Pb2TeSeO6 (Pm)

This crystal was built from Ba2TeSeO6 (Pm; itself made from BaTeO3 by substitution) by replacing Ba by Pb.

Method
The geometry is from PBEsol (VASP, 520 eV cutoff) under symmetry constraints. Single-point runs followed with the hybrid PBE0@PBE (GPAW) and r2SCAN (VASP). Values from the machine-learned potential SevenNet-l3i5 follow a separate relaxation.

Computing times, on virtual CPUs of a shared server
Method | k-points | One run
PBEsol (VASP) | 6×5×4 | not given
r2SCAN (VASP) | 6×5×4 | not given
PBE0@PBE (GPAW) | 3×3×2 | 3.2 min on 2 CPUs
SevenNet-l3i5 | n/a | under 1 s on 1 CPU
One run is the wall time to compute the 10-atom cell from scratch, at fixed geometry with those k-points, plus any analysis of its bands, orbitals and charges, which differs between methods.

The PBE0@PBE k-mesh misses a band edge, which was reached by a step of 0.58 eV along the PBEsol bands. Spin-orbit coupling is left out of the properties listed below, though the crystal holds Pb and Te. In PBEsol, the valence edge lies off the points of symmetry and was only roughly located, which at times puts the hole mass 10% or more off.

Structure
The crystal is monoclinic (Pm). Its primitive cell in extended XYZ format, in Å:
10
Lattice="4.4192 0 0.0591 0 5.6724 0 -1.8312 0 6.4322" pbc="T T T"
O 0.323 1.373 2.209
O 2.329 4.157 4.338
O 2.329 1.515 4.338
O 0.323 4.299 2.209
O 2.727 0 0.801
O -0.325 2.836 5.799
Se 2.437 2.836 5.463
Te 0.201 0 0.906
Pb 2.277 2.836 2.037
Pb 0.317 0 4.357

Te has 4 O at 1.90 to 2.53 Å; Se has 3 O at 1.70 to 1.74 Å.

Properties
Property | Method and value
Band gap (eV) | PBEsol gives 2.48, PBE0@PBE gives 4.31, r2SCAN gives 2.83
Formation energy (eV/atom) | PBEsol gives −1.126, SevenNet-l3i5 gives −1.078
Volume per atom (Å³) | PBEsol gives 16.19, SevenNet-l3i5 gives 17.65
Harmonic-mean hole mass (m_e) | PBEsol gives 1.12

In PBEsol the gap is nearly direct; the valence edge is mainly O p.

Stability
At 0 K, SevenNet-l3i5 finds almost no stiffness against one strain.